Crystal record: Cs3OCl (P63/mmc)

This crystal was derived from Cs3OI (P63/mmc) by replacing I by Cl.

How was it computed?
PBE: plane-wave DFT (VASP), gave the structure
SevenNet-l3i5: machine-learned potential, relaxed for itself

Computing times, on virtual CPUs of a shared server
Method | k-points | One run
PBE (VASP) | 3×3×3 | 2.4 min on 1 CPU
SevenNet-l3i5 | n/a | under 1 s on 1 CPU
One run is the wall time to compute the 10-atom cell from scratch, at fixed geometry with those k-points, plus any analysis of its bands, orbitals and charges, which differs between methods.

A machine-learned potential finds that this structure, once disturbed, distorts and gains at least 10 meV per atom.

What does the calculation predict?
Property | Method and value
Band gap (eV) | PBE gives 1.74
Formation energy (eV/atom) | PBE gives −1.387, SevenNet-l3i5 gives −1.372
Volume per atom (Å³) | PBE gives 38.82, SevenNet-l3i5 gives 38.41
Harmonic-mean electron mass (m_e) | PBE gives 0.396
Long-wavelength refractive index | PBE gives 1.77

In PBE the gap is nearly direct; the valence edge is mainly O p. Local-orbital LDA in the program SIESTA disagrees on the volume per atom, giving 31.62 Å³.

What is known of its stability?
At 0 K, PBE finds almost no stiffness against one strain.

Where are the atoms?
The crystal is hexagonal (P63/mmc). Its primitive cell in POSCAR format:
Cs3OCl
1.0
7.8673 0 0
-3.9337 6.8133 0
0 0 7.243
O Cl Cs
2 2 6
Direct
0 0 0.5
0 0 0
0.6667 0.3333 0.25
0.3333 0.6667 0.75
0.319 0.1595 0.75
0.681 0.8405 0.25
0.8405 0.1595 0.75
0.1595 0.8405 0.25
0.8405 0.681 0.75
0.1595 0.319 0.25

Cs has 4 Cl at 3.93 to 4.33 and 2 O at 2.83 Å.